Relaxed structures: Pb2HfTiO6

Biaxial strain was applied to Pb2HfTiO6 in the (001) plane. Positive strain is tensile. The atoms and the rest of the lattice relaxed, so that the only stress is the imposed one.

Pb2HfTiO6 (Fm-3m), -0.75% biaxial strain in the (001) plane, relaxed in PBEsol (Quantum ESPRESSO):
{"group": "I4/mmm", "cell": {"a": 5.635, "c": 8.071}, "sites": [["Hf", "2a", 0, 0, 0], ["O", "4e", 0, 0, 0.2564], ["O", "8h", 0.2429, 0.2429, 0.5], ["Pb", "4d", 0, 0.5, 0.25], ["Ti", "2b", 0, 0, 0.5]]}

Pb2HfTiO6 (Fm-3m), -1.5% biaxial strain in the (001) plane, relaxed in PBEsol (Quantum ESPRESSO):
{"group": "I4/mmm", "cell": {"a": 5.593, "c": 8.116}, "sites": [["Hf", "2a", 0, 0, 0], ["O", "4e", 0, 0, 0.2559], ["O", "8h", 0.2427, 0.2427, 0.5], ["Pb", "4d", 0, 0.5, 0.25], ["Ti", "2b", 0, 0, 0.5]]}

Pb2HfTiO6 (Fm-3m), -2.25% biaxial strain in the (001) plane, relaxed in PBEsol (Quantum ESPRESSO):
{"group": "I4/mmm", "cell": {"a": 5.55, "c": 8.16}, "sites": [["Hf", "2a", 0, 0, 0], ["O", "4e", 0, 0, 0.2555], ["O", "8h", 0.2425, 0.2425, 0.5], ["Pb", "4d", 0, 0.5, 0.25], ["Ti", "2b", 0, 0, 0.5]]}

Pb2HfTiO6 (Fm-3m), -2.25% biaxial strain in the (001) plane, other dimensions held, relaxed in PBEsol (Quantum ESPRESSO):
{"group": "I4/mmm", "cell": {"a": 5.55, "c": 8.03}, "sites": [["Hf", "2a", 0, 0, 0], ["O", "4e", 0, 0, 0.2562], ["O", "8h", 0.2427, 0.2427, 0.5], ["Pb", "4d", 0, 0.5, 0.25], ["Ti", "2b", 0, 0, 0.5]]}
